Relaxed structures: NaMnSb

A uniaxial stress strained NaMnSb along [110]. Positive strain is tensile. Indices refer to the conventional cell of the ordered crystal (P4/nmm). The atoms and the rest of the lattice relaxed, so that the only stress is the imposed one.

NaMnSb (P4/nmm), spin-polarized, relaxed in PBEsol (Quantum ESPRESSO):
{"group": "P4/nmm", "origin": 2, "cell": {"a": 4.315, "c": 7.407}, "sites": [["Mn", "2a", 0.25, 0.75, 0], ["Na", "2c", 0.25, 0.25, 0.3465], ["Sb", "2c", 0.25, 0.25, 0.784]]}

NaMnSb (P4/nmm), -2% uniaxial strain along [110], spin-polarized, relaxed in PBEsol (Quantum ESPRESSO):
{"group": "Cmme", "cell": {"a": 5.98, "b": 6.128, "c": 7.455}, "sites": [["Mn", "4a", 0.25, 0, 0], ["Na", "4g", 0, 0.25, 0.348], ["Sb", "4g", 0, 0.25, 0.7835]]}

NaMnSb (P4/nmm), -1% uniaxial strain along [110], spin-polarized, relaxed in PBEsol (Quantum ESPRESSO):
{"group": "Cmme", "cell": {"a": 6.041, "b": 6.114, "c": 7.432}, "sites": [["Mn", "4a", 0.25, 0, 0], ["Na", "4g", 0, 0.25, 0.3473], ["Sb", "4g", 0, 0.25, 0.7837]]}

NaMnSb (P4/nmm), +1% uniaxial strain along [110], spin-polarized, relaxed in PBEsol (Quantum ESPRESSO):
{"group": "Cmme", "cell": {"a": 6.089, "b": 6.163, "c": 7.385}, "sites": [["Mn", "4a", 0.25, 0, 0], ["Na", "4g", 0, 0.25, 0.654], ["Sb", "4g", 0, 0.25, 0.2157]]}

NaMnSb (P4/nmm), +2% uniaxial strain along [110], spin-polarized, relaxed in PBEsol (Quantum ESPRESSO):
{"group": "Cmme", "cell": {"a": 6.079, "b": 6.224, "c": 7.364}, "sites": [["Mn", "4a", 0.25, 0, 0], ["Na", "4g", 0, 0.25, 0.6545], ["Sb", "4g", 0, 0.25, 0.2153]]}

NaMnSb (P4/nmm), +2% uniaxial strain along [110], other dimensions held, spin-polarized, relaxed in PBEsol (Quantum ESPRESSO):
{"group": "Cmme", "cell": {"a": 6.102, "b": 6.224, "c": 7.408}, "sites": [["Mn", "4a", 0.25, 0, 0], ["Na", "4g", 0, 0.25, 0.6546], ["Sb", "4g", 0, 0.25, 0.2143]]}
